Trigonal Cs4Fe3HgF12 from first principles

The starting structure is that of Cs4CdNi3F12 (R-3m), with Ni replaced by Fe, and Cd replaced by Hg.

Method
VASP relaxed the atoms and the lattice in PBE+U, with PBE PAW potentials (F, Fe_pv, Cs_sv, Hg), a 520 eV cutoff, Gaussian smearing of 0.05 eV, U = 5.3 eV on Fe d and 4×4×4 k-points along the computed cell's own vectors. r2SCAN was run once at that geometry, with no U, from the same starting spins. The spins are collinear and spin–orbit coupling is left out, so no moment has an orbital part. An atom's moment is the part within a sphere round it, so the atoms' moments needn't add up to the cell's. In a test, such moments on V to Ni lay typically 0.2 to 0.4 μB from measured ordered moments. In a test, a search of spin orders like the one below ended with antiparallel spins for three in four known antiferromagnets, and with parallel ones for seven in eight ferromagnets.

Computing times, on virtual CPUs of a shared Intel Xeon server
Method | k-points | Work | Runs | Total CPU time
PBE+U (VASP) | 4×4×4 | 1 cell of 20 atoms, relaxed | 25 | 30 h
r2SCAN (VASP) | 4×4×4 | 1 cell of 20 atoms, fixed geometry | 1 | 3.2 h
A total includes any relaxation, mostly from another method's geometry, and further runs for band edges, spin states, other properties or references, whose cells and meshes can differ.

In a metal, r2SCAN tends to overstate moments. The PBE+U formation energy is against the pure elements, each relaxed by the same method but with no U on Fe. It includes the fitted corrections of Wang et al. (2021) that the Materials Project uses: −0.462 eV for each F and −2.256 eV for each Fe. In a test on known compounds, such values lay typically 0.05 eV per atom from measured enthalpies, and over 0.18 in one case of ten. It doesn't show whether the crystal is stable against other compounds.

Structure
The crystal is trigonal (R-3m). Its 20-atom cell in JSON:
{"lattice_angstrom": [[6.6271, 0.0, 0.0], [-3.3135, -5.7392, 0.0], [0.0, 3.8261, -10.6483]], "species": ["F", "F", "F", "F", "F", "F", "F", "F", "F", "F", "F", "F", "Fe", "Fe", "Fe", "Cs", "Cs", "Cs", "Cs", "Hg"], "fractional": [[0.3999, 0.7998, 0.6122], [0.8124, 0.2123, 0.6122], [0.7693, 0.5386, 0.8486], [0.2307, 0.4614, 0.1514], [0.31, 0.0793, 0.8486], [0.6001, 0.2002, 0.3878], [0.69, 0.9207, 0.1514], [0.1876, 0.7877, 0.3878], [0.6001, 0.7877, 0.3878], [0.7693, 0.0793, 0.8486], [0.2307, 0.9207, 0.1514], [0.3999, 0.2123, 0.6122], [0.587, 0.174, 0.761], [0.413, 0.826, 0.239], [0.5, 0.0, 0.5], [0.2915, 0.583, 0.8745], [0.1245, 0.2491, 0.3736], [0.7085, 0.417, 0.1255], [0.8755, 0.7509, 0.6264], [0.0, 0.0, 0.0]]}

Spin moments in μB, in the same order of atoms:
PBE+U: 0.09 0.09 −0.01 −0.01 −0.01 0.09 −0.01 0.09 0.09 −0.01 −0.01 0.09 3.77 3.77 4.37 0.00 0.00 0.00 0.00 −0.41
r2SCAN: 0.10 0.10 0.07 0.07 0.07 0.10 0.07 0.10 0.10 0.07 0.07 0.10 3.92 3.92 4.06 0.00 0.00 0.00 0.00 −0.22

Results
Property | Method and value
Net spin moment of the 20-atom cell | PBE+U gives 12.02 μB, r2SCAN gives 12.86 μB
Formation energy | PBE+U gives −2.627 eV/atom
Volume | PBE+U gives 20.25 Å³ per atom

In PBE+U the state given has antiparallel spins that don't cancel, and no gap or one of under 0.1 eV. Its spins started with sizes of 5 μB on Fe. The crystal was first relaxed from a start with parallel spins, and two other patterns of signs were then tried at that geometry. The first state is the one given. The nearest other had antiparallel spins that don't cancel, with a net moment of 2.02 μB for this cell, and lay 24 meV per atom of Fe above it. An order that wasn't tried may lie lower. The relaxation kept the symmetry of the atoms and their starting spins. Any distortions of under 0.02 Å were then averaged out. r2SCAN reached another spin state than PBE+U did.